Relaxed structures: LuPtSn

In LuPtSn, a fraction x of the Sn atoms was replaced by In. Every composition used one cell of 9 atoms with 3 of these sites, and the atoms and the lattice relaxed.

Lu3Pt3InSn2 (Amm2), relaxed in PBE (VASP):
{"group": "Amm2", "cell": {"a": 3.859, "b": 13.116, "c": 7.557}, "sites": [["In", "2b", 0.5, 0, 0.7358], ["Lu", "2a", 0, 0, 0.4055], ["Lu", "4d", 0, 0.1994, 0.7973], ["Pt", "2a", 0, 0, 0.0053], ["Pt", "4e", 0.5, 0.1675, 0.4985], ["Sn", "4e", 0.5, 0.1321, 0.1308]]}

Lu3Pt3In2Sn (Amm2), relaxed in PBE (VASP):
{"group": "Amm2", "cell": {"a": 3.708, "b": 13.323, "c": 7.714}, "sites": [["In", "4e", 0.5, 0.1335, 0.8656], ["Lu", "2a", 0, 0, 0.6028], ["Lu", "4d", 0, 0.2021, 0.1979], ["Pt", "2a", 0, 0, 0.0057], ["Pt", "4e", 0.5, 0.1658, 0.4985], ["Sn", "2b", 0.5, 0, 0.2674]]}

LuPtIn (P-62m), relaxed in r2SCAN (VASP):
{"group": "P-62m", "cell": {"a": 7.574, "c": 3.775}, "sites": [["In", "3g", 0, 0.2634, 0.5], ["Lu", "3f", 0, 0.5961, 0], ["Pt", "1a", 0, 0, 0], ["Pt", "2d", "1/3", "2/3", 0.5]]}

LuPtIn (P-62m), relaxed in PBE (VASP):
{"group": "P-62m", "cell": {"a": 7.631, "c": 3.8}, "sites": [["In", "3g", 0, 0.2637, 0.5], ["Lu", "3f", 0, 0.5964, 0], ["Pt", "1a", 0, 0, 0], ["Pt", "2d", "1/3", "2/3", 0.5]]}
